Relaxed structures: Ti3Te

One point defect at a time was put into Ti3Te: Ti vacancy; Ti-on-Te antisite; B interstitial. The perfect cell has 32 atoms. Its lattice was held, and the atoms relaxed.

A neutral Ti vacancy in Ti3Te (Pm-3n), 32-atom cell, relaxed in r2SCAN:
{"group": "I-4m2", "cell": {"a": 10.363, "c": 10.363}, "sites": [["Te", "8i", 0, 0.2462, 0.8742], ["Te", "8i", 0, 0.253, 0.3773], ["Ti", "2a", 0, 0, 0], ["Ti", "2b", 0, 0, 0.5], ["Ti", "2c", 0, 0.5, 0.25], ["Ti", "4e", 0, 0, 0.2513], ["Ti", "4f", 0, 0.5, 0.5173], ["Ti", "16j", 0.1243, 0.2529, 0.126], ["Ti", "16j", 0.1282, 0.2453, 0.6228]]}

A neutral Ti vacancy in Ti3Te (Pm-3n), 32-atom cell, relaxed in PBEsol:
{"group": "I-4m2", "cell": {"a": 10.257, "c": 10.257}, "sites": [["Te", "8i", 0, 0.2463, 0.3748], ["Te", "8i", 0, 0.2534, 0.8774], ["Ti", "2a", 0, 0, 0], ["Ti", "2b", 0, 0, 0.5], ["Ti", "2d", 0, 0.5, 0.75], ["Ti", "4e", 0, 0, 0.2482], ["Ti", "4f", 0, 0.5, 0.0178], ["Ti", "16j", 0.1247, 0.2524, 0.6261], ["Ti", "16j", 0.1279, 0.2455, 0.1235]]}

A neutral Ti-on-Te antisite in Ti3Te (Pm-3n), 32-atom cell, relaxed in r2SCAN:
{"group": "Im-3", "cell": {"a": 10.363}, "sites": [["Te", "6b", 0, 0, 0.5], ["Te", "8c", 0.25, 0.25, 0.25], ["Ti", "2a", 0, 0, 0], ["Ti", "24g", 0, 0.1242, 0.2445], ["Ti", "24g", 0, 0.3769, 0.2498]]}

A neutral Ti-on-Te antisite in Ti3Te (Pm-3n), 32-atom cell, relaxed in PBEsol:
{"group": "Im-3", "cell": {"a": 10.257}, "sites": [["Te", "6b", 0, 0, 0.5], ["Te", "8c", 0.25, 0.25, 0.25], ["Ti", "2a", 0, 0, 0], ["Ti", "24g", 0, 0.1239, 0.2453], ["Ti", "24g", 0, 0.3769, 0.2496]]}

A neutral B interstitial in Ti3Te (Pm-3n), 32-atom cell, relaxed in r2SCAN:
{"group": "R3", "cell": {"a": 14.655, "c": 8.974}, "sites": [["B", "3a", 0, 0, 0.6626], ["Te", "3a", 0, 0, 0.0107], ["Te", "3a", 0, 0, 0.4231], ["Te", "9b", 0.0031, 0.5007, 0.5019], ["Te", "9b", 0.1664, 0.3342, 0.339], ["Ti", "9b", 0.002, 0.6276, 0.2549], ["Ti", "9b", 0.0378, 0.1891, 0.5861], ["Ti", "9b", 0.0393, 0.8283, 0.0878], ["Ti", "9b", 0.0424, 0.3356, 0.0891], ["Ti", "9b", 0.132, 0.1308, 0.7687], ["Ti", "9b", 0.1381, 0.0006, 0.2375], ["Ti", "9b", 0.1633, 0.456, 0.5907], ["Ti", "9b", 0.1657, 0.7104, 0.0817]]}

A neutral B interstitial in Ti3Te (Pm-3n), 32-atom cell, relaxed in PBEsol:
{"group": "R3", "cell": {"a": 14.505, "c": 8.883}, "sites": [["B", "3a", 0, 0, 0.6641], ["Te", "3a", 0, 0, 0.0103], ["Te", "3a", 0, 0, 0.4229], ["Te", "9b", 0.0028, 0.5007, 0.5017], ["Te", "9b", 0.1661, 0.334, 0.3389], ["Ti", "9b", 0.0019, 0.6278, 0.2553], ["Ti", "9b", 0.0377, 0.1889, 0.5863], ["Ti", "9b", 0.0392, 0.8284, 0.0875], ["Ti", "9b", 0.0421, 0.3353, 0.0881], ["Ti", "9b", 0.1329, 0.1314, 0.7692], ["Ti", "9b", 0.1382, 0.0004, 0.2374], ["Ti", "9b", 0.163, 0.4562, 0.5899], ["Ti", "9b", 0.1657, 0.7101, 0.0826]]}
